Na2ZnSnSeS3 (Cm)

Na2ZnSnSeS3 was modelled from Ag2ZnSnS4 (I-42m) by replacing Ag by Na, then replacing 25% of the S by Se in an ordered pattern.

Structure relaxed by r2SCAN in our DFT code. Also run on that structure: the hybrid HSE06 (VASP) and AM05+U (VASP; U = 7.5 eV on Zn d). Relaxed separately: PBEsol (our DFT code).

Computing times, on virtual CPUs of a shared AMD EPYC server
Method | k-points | One run
r2SCAN (our DFT code) | 5×5×5 | 2.1 min on 1 CPU
PBEsol (our DFT code) | 5×5×5 | 83 s on 1 CPU
AM05+U (VASP) | 5×5×5 | not given
r2SCAN+D3(BJ) (VASP) | 5×5×5 | not given
TASK (VASP) | 5×5×5 | not given
HSE06 (VASP) | 3×3×3 | not given
One run is the wall time to compute the 8-atom cell from scratch, at fixed geometry with those k-points, plus any analysis of its bands, orbitals and charges, which differs between methods.

The formation energy's elemental references include the S8 molecule.

The crystal is monoclinic (Cm). Its primitive cell in extended XYZ format, in Å:
8
Lattice="-5.5434 0.0365 -0.0394 -0.0365 5.5434 -0.0394 2.7425 -2.7425 -6.6377" pbc="T T T"
Se -1.506 1.506 -5.235
S -1.393 4.176 -1.464
S 1.355 -1.355 -5.294
S -4.176 1.393 -1.464
Zn -0.053 0.053 -0.055
Na 0.07 2.817 -3.314
Na -2.817 -0.07 -3.314
Sn -2.782 2.782 -0.049

Na has 3 S at 2.72 to 2.74 and 1 Se at 2.81 Å; Zn has 3 S at 2.35 to 2.36 and 1 Se at 2.49 Å; Sn has 3 S at 2.41 to 2.42 and 1 Se at 2.53 Å.

Band gap (eV): r2SCAN gives 1.47, HSE06 gives 2.13, PBEsol gives 0.94, AM05+U gives 1.10
Formation energy (eV/atom): r2SCAN gives −0.937, PBEsol gives −0.765
Volume per atom (Å³): r2SCAN gives 25.64, PBEsol gives 25.35
Mean static permittivity: r2SCAN gives 7.2
Bulk modulus (GPa): PBEsol gives 36
Harmonic-mean electron mass (m_e): r2SCAN gives 0.260, PBEsol gives 0.220, AM05+U gives 0.249

In r2SCAN the gap is indirect; the valence edge is mainly Se p and S p. TASK in the program VASP disagrees on the harmonic-mean electron mass, giving 0.415 m_e.

At 0 K, r2SCAN finds no imaginary vibration at the zone centre.